Relaxed structures: Ag5InSn2

Hydrostatic pressure was applied to Ag5InSn2. The atoms and the lattice relaxed at each pressure.

Ag5InSn2 (Pmm2), relaxed in SCAN (VASP):
{"group": "Pmm2", "cell": {"a": 4.762, "b": 6.296, "c": 5.263}, "sites": [["Ag", "1b", 0, 0.5, 0.3331], ["Ag", "2g", 0, 0.2692, 0.8454], ["Ag", "2h", 0.5, 0.259, 0.1609], ["In", "1c", 0.5, 0, 0.6875], ["Sn", "1a", 0, 0, 0.3067], ["Sn", "1d", 0.5, 0.5, 0.6602]]}

Ag5InSn2 (Pmm2), relaxed in LDA (CP2K):
{"group": "Pmm2", "cell": {"a": 4.745, "b": 6.157, "c": 5.161}, "sites": [["Ag", "1b", 0, 0.5, 0.3283], ["Ag", "2g", 0, 0.2629, 0.8397], ["Ag", "2h", 0.5, 0.2606, 0.1627], ["In", "1c", 0.5, 0, 0.6949], ["Sn", "1a", 0, 0, 0.3134], ["Sn", "1d", 0.5, 0.5, 0.6587]]}

Ag5InSn2 (Pmm2), at 1 GPa, relaxed in PBE (GPAW):
{"group": "Pmm2", "cell": {"a": 4.859, "b": 6.322, "c": 5.281}, "sites": [["Ag", "1b", 0, 0.5, 0.3297], ["Ag", "2g", 0, 0.2626, 0.8391], ["Ag", "2h", 0.5, 0.2606, 0.1634], ["In", "1c", 0.5, 0, 0.6929], ["Sn", "1a", 0, 0, 0.3123], ["Sn", "1d", 0.5, 0.5, 0.6602]]}

Ag5InSn2 (Pmm2), at 1 GPa, relaxed in SCAN (VASP):
{"group": "Pmm2", "cell": {"a": 4.786, "b": 6.222, "c": 5.22}, "sites": [["Ag", "1b", 0, 0.5, 0.3324], ["Ag", "2g", 0, 0.2618, 0.8427], ["Ag", "2h", 0.5, 0.2594, 0.1585], ["In", "1c", 0.5, 0, 0.6872], ["Sn", "1a", 0, 0, 0.3181], ["Sn", "1d", 0.5, 0.5, 0.6599]]}

Ag5InSn2 (Pmm2), at 1 GPa, relaxed in LDA (CP2K):
{"group": "Pmm2", "cell": {"a": 4.741, "b": 6.12, "c": 5.139}, "sites": [["Ag", "1b", 0, 0.5, 0.3282], ["Ag", "2g", 0, 0.2619, 0.8391], ["Ag", "2h", 0.5, 0.2597, 0.1631], ["In", "1c", 0.5, 0, 0.6937], ["Sn", "1a", 0, 0, 0.3145], ["Sn", "1d", 0.5, 0.5, 0.6591]]}

Ag5InSn2 (Pmm2), at 2 GPa, relaxed in PBE (GPAW):
{"group": "Pmm2", "cell": {"a": 4.85, "b": 6.28, "c": 5.254}, "sites": [["Ag", "1b", 0, 0.5, 0.3295], ["Ag", "2g", 0, 0.2617, 0.8385], ["Ag", "2h", 0.5, 0.2598, 0.1638], ["In", "1c", 0.5, 0, 0.6921], ["Sn", "1a", 0, 0, 0.3132], ["Sn", "1d", 0.5, 0.5, 0.6606]]}

Ag5InSn2 (Pmm2), at 2 GPa, relaxed in SCAN (VASP):
{"group": "Pmm2", "cell": {"a": 4.777, "b": 6.191, "c": 5.199}, "sites": [["Ag", "1b", 0, 0.5, 0.3339], ["Ag", "2g", 0, 0.262, 0.8417], ["Ag", "2h", 0.5, 0.2597, 0.1587], ["In", "1c", 0.5, 0, 0.6871], ["Sn", "1a", 0, 0, 0.3182], ["Sn", "1d", 0.5, 0.5, 0.6599]]}

Ag5InSn2 (Pmm2), at 2 GPa, relaxed in LDA (CP2K):
{"group": "Pmm2", "cell": {"a": 4.737, "b": 6.088, "c": 5.118}, "sites": [["Ag", "1b", 0, 0.5, 0.3282], ["Ag", "2g", 0, 0.2611, 0.8389], ["Ag", "2h", 0.5, 0.2589, 0.1634], ["In", "1c", 0.5, 0, 0.6924], ["Sn", "1a", 0, 0, 0.3153], ["Sn", "1d", 0.5, 0.5, 0.6594]]}

Ag5InSn2 (Pmm2), at 4 GPa, relaxed in PBE (GPAW):
{"group": "Pmm2", "cell": {"a": 4.832, "b": 6.21, "c": 5.206}, "sites": [["Ag", "1b", 0, 0.5, 0.3295], ["Ag", "2g", 0, 0.2604, 0.8377], ["Ag", "2h", 0.5, 0.2585, 0.1645], ["In", "1c", 0.5, 0, 0.6903], ["Sn", "1a", 0, 0, 0.3148], ["Sn", "1d", 0.5, 0.5, 0.6611]]}

Ag5InSn2 (Pmm2), at 4 GPa, relaxed in SCAN (VASP):
{"group": "Pmm2", "cell": {"a": 4.757, "b": 6.135, "c": 5.166}, "sites": [["Ag", "1b", 0, 0.5, 0.3354], ["Ag", "2g", 0, 0.2623, 0.8412], ["Ag", "2h", 0.5, 0.2608, 0.1596], ["In", "1c", 0.5, 0, 0.6864], ["Sn", "1a", 0, 0, 0.3166], ["Sn", "1d", 0.5, 0.5, 0.6599]]}

Ag5InSn2 (Pmm2), at 4 GPa, relaxed in LDA (CP2K):
{"group": "Pmm2", "cell": {"a": 4.727, "b": 6.034, "c": 5.079}, "sites": [["Ag", "1b", 0, 0.5, 0.3285], ["Ag", "2g", 0, 0.2599, 0.8382], ["Ag", "2h", 0.5, 0.2577, 0.164], ["In", "1c", 0.5, 0, 0.6903], ["Sn", "1a", 0, 0, 0.3167], ["Sn", "1d", 0.5, 0.5, 0.6601]]}
